Computed properties of SnHfGePbO8 (Pm)

SnHfGePbO8 was built from SnGe2SiO8 (P2/m; itself made from GeO2 by substitution) by replacing Si by Pb, then replacing 50% of the Ge by Hf in an ordered pattern.

Method
The geometry is from r2SCAN (VASP, 520 eV cutoff) under symmetry constraints. Single-point runs followed with the hybrid HSE06 (VASP). Values from PBE (VASP) follow a separate relaxation.

Computing times, on virtual CPUs of a shared server
Method | k-points | One run
r2SCAN (VASP) | 6×9×3 | not given
r2SCAN (GPAW) | 6×9×3 | 6 min on 8 CPUs
PBE (VASP) | 6×9×3 | not given
r2SCAN+rVV10 (VASP) | 6×9×3 | not given
HSE06 (VASP) | 3×5×2 | not given
One run is the wall time to compute the 12-atom cell from scratch, at fixed geometry with those k-points, plus any analysis of its bands, orbitals and charges, which differs between methods.

Spin-orbit coupling is left out of the properties listed below, though the crystal holds Pb.

Structure
The crystal is monoclinic (Pm). Its primitive cell in fractional coordinates:
a, b, c = 4.737, 3.177, 9.538 Å; α, β, γ = 90°, 89.44°, 90°
O 0.6909 0 0.3408
O 0.8112 0.5 0.0871
O 0.3036 0 0.1447
O 0.2014 0.5 0.4038
O 0.6828 0 0.8441
O 0.773 0.5 0.6165
O 0.3232 0 0.6702
O 0.213 0.5 0.8919
Pb 0.9948 0 0.5126
Hf 0.5013 0.5 0.2428
Ge 0.4988 0.5 0.7572
Sn 0.006 0 0.9883

Properties
Property | r2SCAN | HSE06 | PBE
Band gap (eV) | 1.24 | 2.25 | 0.39
Formation energy (eV/atom) | −2.110 | n/a | −1.860
Volume per atom (Å³) | 11.96 | n/a | 12.40
Harmonic-mean electron mass (m_e) | 0.241 | n/a | 0.184
Harmonic-mean hole mass (m_e) | 1.76 | n/a | 1.86

In r2SCAN the gap is direct; the valence edge is mainly O p.

Stability
At 0 K, the machine-learned potential MACE-MPA-0 finds no imaginary vibration in a supercell of 48 atoms. Its r2SCAN energy of mixing from SnGe2PbO8 and SnHf2PbO8 in the P2/m structure is +8 meV/atom.